Computed properties of CHN5Te3 (Cc)

This crystal was built from CHN5O3 (Cc) by replacing O by Te.

Method
We optimised the atoms and lattice with plane-wave rVV10 in our DFT code, keeping the symmetry. We then ran the hybrid HSE06+D3(BJ) (VASP) on the result.

Computing times, on virtual CPUs of a shared AMD EPYC server
Method | k-points | One run
rVV10 (our DFT code) | 5×5×4 | 2.5 min on 1 CPU
r2SCAN+D3(BJ) (our DFT code) | 5×5×4 | 2.1 min on 1 CPU
HISS+SOC (our DFT code) | 2×2×2 | 4.7 min on 4 CPUs
HSE06+D3(BJ) (VASP) | 6×6×6 | not given
One run is the wall time to compute the 20-atom cell from scratch, at fixed geometry with those k-points, plus any analysis of its bands, orbitals and charges, which differs between methods. HSE06+D3(BJ) (VASP) takes its exact exchange from every second k-point along each axis.

An atom moved by 1.9 Å as the cell relaxed, so its bonds may not be those that it was built with. The cell's proportions changed by 24% as it relaxed. The formation energy's elemental references include diamond-cubic C. HSE06+D3(BJ) tends to make a metal's bands too wide and its moments too large, so a GGA is often nearer to measurement. The density of states is a broadened average over interpolated bands, and can be 20% or more from the value at the Fermi level itself.

Structure
data_CHN5Te3
_symmetry_space_group_name_H-M 'Cc'
_symmetry_Int_Tables_number 9
_cell_length_a 9.423
_cell_length_b 11.431
_cell_length_c 6.547
_cell_angle_alpha 90
_cell_angle_beta 91.28
_cell_angle_gamma 90
loop_
_atom_site_label
_atom_site_fract_x
_atom_site_fract_y
_atom_site_fract_z
H1 0.0159 0.722 0.0597
C1 0.1142 0.135 0.0495
N1 0.0203 0.057 0.9673
N2 0.3996 0.5793 0.068
N3 0.4182 0.6667 0.2006
N4 0.0539 0.2023 0.1948
N5 0.2542 0.1429 0.9921
Te1 0.134 0.5 0.0037
Te2 0.3601 0.2679 0.1631
Te3 0.3401 0.0422 0.4855

Properties
Property | Method and value
Formation energy (eV/atom) | rVV10 gives 0.497
Volume per atom (Å³) | rVV10 gives 17.63
Bulk modulus (GPa) | rVV10 gives 24
Density of states within 0.4 eV of E_F (states/eV per atom) | rVV10 gives 0.22, HSE06+D3(BJ) gives 0.17

It has no band gap in rVV10, and the states at the Fermi level are mainly Te p and N p. It has none in HSE06+D3(BJ) either. VdW-DF2 in the program VASP has no result, as its relaxation didn't settle in 14 steps.

Stability
At 0 K, rVV10 finds no imaginary vibration at the zone centre, though r2SCAN+D3(BJ) in our DFT code finds a vibration that is very soft or unstable. In rVV10 it is unstable against its elements.